Relaxed structures: Pb3Sn3Se2Te4

Biaxial strain was applied to Pb3Sn3Se2Te4 in the (010) plane. Positive strain is tensile. Indices refer to the conventional cell of the ordered crystal (C2/m). On the hexagonal axes of the simpler crystal in which Se and Te aren't told apart, (010) is of the type {11-20}. The atoms and the rest of the lattice relaxed, so that the only stress is the imposed one.

Pb3Sn3Se2Te4 (C2/m), -3% biaxial strain in the (010) plane, relaxed in r2SCAN:
{"group": "C2/m", "cell": {"a": 19.023, "b": 4.558, "c": 8.74, "beta": 103.92}, "sites": [["Pb", "2c", 0, 0, 0.5], ["Pb", "4i", 0.1731, 0.5, 0.8476], ["Se", "4i", 0.1612, 0, 0.0904], ["Sn", "2a", 0, 0, 0], ["Sn", "4i", 0.1653, 0.5, 0.318], ["Te", "4i", 0.0032, 0.5, 0.7564], ["Te", "4i", 0.1698, 0, 0.582]]}

Pb3Sn3Se2Te4 (C2/m), -3% biaxial strain in the (010) plane, relaxed in PBEsol:
{"group": "C2/m", "cell": {"a": 18.743, "b": 4.514, "c": 8.592, "beta": 103.73}, "sites": [["Pb", "2c", 0, 0, 0.5], ["Pb", "4i", 0.174, 0.5, 0.8483], ["Se", "4i", 0.1609, 0, 0.0886], ["Sn", "2a", 0, 0, 0], ["Sn", "4i", 0.1647, 0.5, 0.3174], ["Te", "4i", 0.0035, 0.5, 0.7564], ["Te", "4i", 0.1698, 0, 0.5801]]}

Pb3Sn3Se2Te4 (C2/m), -1.5% biaxial strain in the (010) plane, relaxed in r2SCAN:
{"group": "C2/m", "cell": {"a": 19.317, "b": 4.512, "c": 8.875, "beta": 103.92}, "sites": [["Pb", "2c", 0, 0, 0.5], ["Pb", "4i", 0.1724, 0.5, 0.8437], ["Se", "4i", 0.1613, 0, 0.0918], ["Sn", "2a", 0, 0, 0], ["Sn", "4i", 0.1657, 0.5, 0.3148], ["Te", "4i", 0.0031, 0.5, 0.7566], ["Te", "4i", 0.1699, 0, 0.5833]]}

Pb3Sn3Se2Te4 (C2/m), -1.5% biaxial strain in the (010) plane, relaxed in PBEsol:
{"group": "C2/m", "cell": {"a": 19.033, "b": 4.465, "c": 8.724, "beta": 103.73}, "sites": [["Pb", "2c", 0, 0, 0.5], ["Pb", "4i", 0.1733, 0.5, 0.8474], ["Se", "4i", 0.1613, 0, 0.0887], ["Sn", "2a", 0, 0, 0], ["Sn", "4i", 0.1653, 0.5, 0.3176], ["Te", "4i", 0.0031, 0.5, 0.7564], ["Te", "4i", 0.1697, 0, 0.5803]]}

Pb3Sn3Se2Te4 (C2/m), +1.5% biaxial strain in the (010) plane, relaxed in r2SCAN:
{"group": "C2/m", "cell": {"a": 19.906, "b": 4.437, "c": 9.145, "beta": 103.92}, "sites": [["Pb", "2c", 0, 0, 0.5], ["Pb", "4i", 0.1708, 0.5, 0.8337], ["Se", "4i", 0.1603, 0, 0.0972], ["Sn", "2a", 0, 0, 0], ["Sn", "4i", 0.1657, 0.5, 0.3054], ["Te", "4i", 0.0035, 0.5, 0.757], ["Te", "4i", 0.1701, 0, 0.5888]]}

Pb3Sn3Se2Te4 (C2/m), +1.5% biaxial strain in the (010) plane, relaxed in PBEsol:
{"group": "C2/m", "cell": {"a": 19.612, "b": 4.367, "c": 8.99, "beta": 103.73}, "sites": [["Pb", "2c", 0, 0, 0.5], ["Pb", "4i", 0.1716, 0.5, 0.8452], ["Se", "4i", 0.1618, 0, 0.0894], ["Sn", "2a", 0, 0, 0], ["Sn", "4i", 0.1665, 0.5, 0.3166], ["Te", "4i", 0.0024, 0.5, 0.7563], ["Te", "4i", 0.1696, 0, 0.5813]]}

Pb3Sn3Se2Te4 (C2/m), +3% biaxial strain in the (010) plane, relaxed in r2SCAN:
{"group": "C2/m", "cell": {"a": 20.2, "b": 4.404, "c": 9.28, "beta": 103.92}, "sites": [["Pb", "2c", 0, 0, 0.5], ["Pb", "4i", 0.1689, 0.5, 0.8305], ["Se", "4i", 0.1592, 0, 0.0996], ["Sn", "2a", 0, 0, 0], ["Sn", "4i", 0.1662, 0.5, 0.302], ["Te", "4i", 0.004, 0.5, 0.757], ["Te", "4i", 0.17, 0, 0.5924]]}

Pb3Sn3Se2Te4 (C2/m), +3% biaxial strain in the (010) plane, relaxed in PBEsol:
{"group": "C2/m", "cell": {"a": 19.902, "b": 4.325, "c": 9.123, "beta": 103.73}, "sites": [["Pb", "2c", 0, 0, 0.5], ["Pb", "4i", 0.1706, 0.5, 0.8415], ["Se", "4i", 0.1617, 0, 0.0911], ["Sn", "2a", 0, 0, 0], ["Sn", "4i", 0.1672, 0.5, 0.3133], ["Te", "4i", 0.0025, 0.5, 0.7564], ["Te", "4i", 0.1696, 0, 0.5831]]}

Pb3Sn3Se2Te4 (C2/m), +3% biaxial strain in the (010) plane, other dimensions held, relaxed in r2SCAN:
{"group": "C2/m", "cell": {"a": 20.2, "b": 4.471, "c": 9.28, "beta": 103.92}, "sites": [["Pb", "2c", 0, 0, 0.5], ["Pb", "4i", 0.169, 0.5, 0.829], ["Se", "4i", 0.1591, 0, 0.1008], ["Sn", "2a", 0, 0, 0], ["Sn", "4i", 0.1658, 0.5, 0.3004], ["Te", "4i", 0.0039, 0.5, 0.7569], ["Te", "4i", 0.17, 0, 0.5938]]}

Pb3Sn3Se2Te4 (C2/m), +3% biaxial strain in the (010) plane, other dimensions held, relaxed in PBEsol:
{"group": "C2/m", "cell": {"a": 19.902, "b": 4.414, "c": 9.123, "beta": 103.73}, "sites": [["Pb", "2c", 0, 0, 0.5], ["Pb", "4i", 0.1707, 0.5, 0.8371], ["Se", "4i", 0.1616, 0, 0.0928], ["Sn", "2a", 0, 0, 0], ["Sn", "4i", 0.1666, 0.5, 0.3089], ["Te", "4i", 0.0027, 0.5, 0.7564], ["Te", "4i", 0.1698, 0, 0.5845]]}
